AuSnBi (R3)

AuSnBi was derived from AuSnSb (R3) by replacing Sb by Bi.

Method
We optimised the atoms and lattice with plane-wave r2SCAN in VASP, keeping the symmetry. We then ran the hybrid HSE06 (VASP) on the result. For comparison we relaxed it with PBEsol (VASP) and the machine-learned potential MACE-MPA-0.

Computing times, on virtual CPUs of a shared AMD EPYC server
Method | k-points | One run
r2SCAN (VASP) | 6×6×6 | 3.7 min on 6 CPUs
PBEsol (VASP) | 6×6×6 | 3.1 min on 2 CPUs
HSE06 (VASP) | 6×6×6 | 88 min on 16 CPUs
MACE-MPA-0 | n/a | under 1 s on 1 CPU
One run is the wall time to compute the 9-atom cell from scratch, at fixed geometry with those k-points, plus any analysis of its bands, orbitals and charges, which differs between methods. HSE06 (VASP) takes its exact exchange from every second k-point along each axis.

HSE06 tends to make a metal's bands too wide and its moments too large, so a GGA is often nearer to measurement. The density of states is a broadened average over interpolated bands, and can be 20% or more from the value at the Fermi level itself.

Properties
Method | Formation energy (eV/atom) | Volume per atom (Å³) | Bulk modulus (GPa) | Density of states within 0.4 eV of E_F (states/eV per atom)
r2SCAN | 0.038 | 27.04 | n/a | 0.45
HSE06 | n/a | n/a | n/a | 0.39
PBEsol | −0.036 | 26.29 | n/a | 0.47
MACE-MPA-0 | −0.046 | 27.74 | 44 | n/a

It has no band gap in r2SCAN. It has none in HSE06 either.

Stability
At 0 K, MACE-MPA-0 finds no imaginary vibration in a supercell of 72 atoms. In r2SCAN it is unstable against its elements.

Structure
The crystal is trigonal (R3). Its primitive cell in JSON:
{"lattice_angstrom": [[3.451, 1.9924, 5.8987], [-3.451, 1.9924, 5.8987], [0.0, -3.9848, 5.8987]], "species": ["Sn", "Sn", "Sn", "Bi", "Bi", "Bi", "Au", "Au", "Au"], "fractional": [[0.2655, 0.9554, 0.5166], [0.9554, 0.5166, 0.2655], [0.5166, 0.2655, 0.9554], [0.4374, 0.6854, 0.0577], [0.6854, 0.0577, 0.4374], [0.0577, 0.4374, 0.6854], [0.9924, 0.9924, 0.9924], [0.8343, 0.8343, 0.8343], [0.5009, 0.5009, 0.5009]]}